Relaxed structures: ZrGe

Films of ZrGe with (110) faces were cut to different thicknesses. Each has the bulk's composition, and bare surfaces. The in-plane lattice was held at the bulk's, and all atoms relaxed.

The (110) surface of ZrGe (Pnma), 3.4 Å film, relaxed in r2SCAN:
8
Lattice="8.1085 0 0 0 5.4117 0 0 0 15.9048" pbc="T T F"
Zr 2.426 2.109 6.819
Ge 3.217 4.842 6.774
Ge 7.978 1.903 7.475
Zr 5.48 0.697 7.894
Zr 0.726 4.714 8.011
Ge 6.336 3.508 8.43
Ge 2.989 0.57 9.131
Zr 3.779 3.303 9.086

The (110) surface of ZrGe (Pnma), 3.4 Å film, relaxed in PBEsol:
8
Lattice="8.0296 0 0 0 5.3667 0 0 0 15.9048" pbc="T T F"
Zr 2.432 2.079 6.817
Ge 3.208 4.789 6.782
Ge 7.929 1.882 7.513
Zr 5.427 0.713 7.914
Zr 0.719 4.654 7.991
Ge 6.246 3.485 8.392
Ge 2.938 0.578 9.123
Zr 3.714 3.288 9.088

The (110) surface of ZrGe (Pnma), 3.4 Å film, relaxed in r2SCAN+D3(BJ):
8
Lattice="8.0654 0 0 0 5.3865 0 0 0 15.9048" pbc="T T F"
Zr 2.422 2.098 6.805
Ge 3.213 4.813 6.773
Ge 7.934 1.9 7.453
Zr 5.456 0.694 7.904
Zr 0.717 4.692 8.001
Ge 6.304 3.486 8.452
Ge 2.96 0.573 9.132
Zr 3.751 3.289 9.1

The (110) surface of ZrGe (Pnma), 5.1 Å film, relaxed in r2SCAN:
12
Lattice="8.1085 0 0 0 5.4117 0 0 0 17.6063" pbc="T T F"
Zr 2.448 2.056 6.945
Ge 3.237 4.824 6.948
Ge 7.916 1.856 7.018
Zr 0.621 4.694 7.843
Zr 5.546 0.627 8.192
Ge 6.303 3.348 8.3
Ge 3.005 0.642 9.307
Zr 3.762 3.333 9.414
Zr 0.579 1.988 9.764
Ge 1.393 4.562 10.588
Ge 6.071 2.118 10.658
Zr 6.861 4.762 10.661

The (110) surface of ZrGe (Pnma), 5.1 Å film, relaxed in PBEsol:
12
Lattice="8.0296 0 0 0 5.3667 0 0 0 17.6063" pbc="T T F"
Ge 7.852 1.839 7.026
Zr 2.45 2.033 6.984
Ge 3.227 4.773 6.984
Zr 0.618 4.653 7.85
Zr 5.5 0.635 8.18
Ge 6.226 3.328 8.274
Ge 2.992 0.645 9.332
Zr 3.718 3.318 9.426
Zr 0.57 1.97 9.756
Ge 5.991 2.089 10.623
Ge 1.366 4.522 10.581
Zr 6.768 4.716 10.622

The (110) surface of ZrGe (Pnma), 5.1 Å film, relaxed in r2SCAN+D3(BJ):
12
Lattice="8.0654 0 0 0 5.3865 0 0 0 17.6063" pbc="T T F"
Zr 2.443 2.047 6.938
Ge 3.228 4.796 6.942
Ge 7.872 1.85 7.014
Zr 0.619 4.673 7.843
Zr 5.519 0.625 8.187
Ge 6.269 3.334 8.303
Ge 2.99 0.641 9.303
Zr 3.74 3.318 9.419
Zr 0.574 1.98 9.763
Ge 1.387 4.543 10.592
Ge 6.031 2.103 10.664
Zr 6.816 4.74 10.668

The (110) surface of ZrGe (Pnma), 6.8 Å film, relaxed in r2SCAN:
16
Lattice="8.1085 0 0 0 5.4117 0 0 0 19.3077" pbc="T T F"
Zr 2.372 2.162 6.748
Ge 3.278 4.87 6.828
Ge 7.869 1.911 7.124
Zr 0.59 4.753 7.791
Zr 5.555 0.7 8.258
Ge 6.337 3.476 8.459
Ge 2.907 0.802 8.956
Zr 3.747 3.411 9.365
Zr 0.556 2.001 9.943
Ge 1.396 4.61 10.351
Ge 6.074 1.935 10.849
Zr 6.856 4.711 11.049
Zr 3.713 0.659 11.516
Ge 4.543 3.501 12.184
Ge 1.025 0.541 12.48
Zr 1.931 3.25 12.56

The (110) surface of ZrGe (Pnma), 6.8 Å film, relaxed in PBEsol:
16
Lattice="8.0296 0 0 0 5.3667 0 0 0 19.3077" pbc="T T F"
Zr 2.39 2.14 6.774
Ge 3.283 4.814 6.858
Ge 7.813 1.888 7.142
Zr 0.6 4.701 7.792
Zr 5.507 0.705 8.286
Ge 6.275 3.448 8.459
Ge 2.882 0.789 8.971
Zr 3.702 3.379 9.375
Zr 0.559 1.988 9.932
Ge 1.379 4.578 10.337
Ge 6.016 1.919 10.849
Zr 6.784 4.662 11.021
Zr 3.661 0.666 11.515
Ge 4.478 3.478 12.165
Ge 0.978 0.552 12.45
Zr 1.871 3.227 12.534

The (110) surface of ZrGe (Pnma), 6.8 Å film, relaxed in r2SCAN+D3(BJ):
16
Lattice="8.0654 0 0 0 5.3865 0 0 0 19.3077" pbc="T T F"
Zr 2.374 2.147 6.743
Ge 3.277 4.84 6.831
Ge 7.83 1.902 7.119
Zr 0.593 4.728 7.789
Zr 5.529 0.697 8.26
Ge 6.306 3.458 8.46
Ge 2.893 0.795 8.958
Zr 3.726 3.393 9.371
Zr 0.554 1.993 9.937
Ge 1.387 4.591 10.35
Ge 6.039 1.928 10.848
Zr 6.816 4.689 11.047
Zr 3.687 0.659 11.519
Ge 4.516 3.484 12.188
Ge 1.003 0.547 12.477
Zr 1.906 3.24 12.565
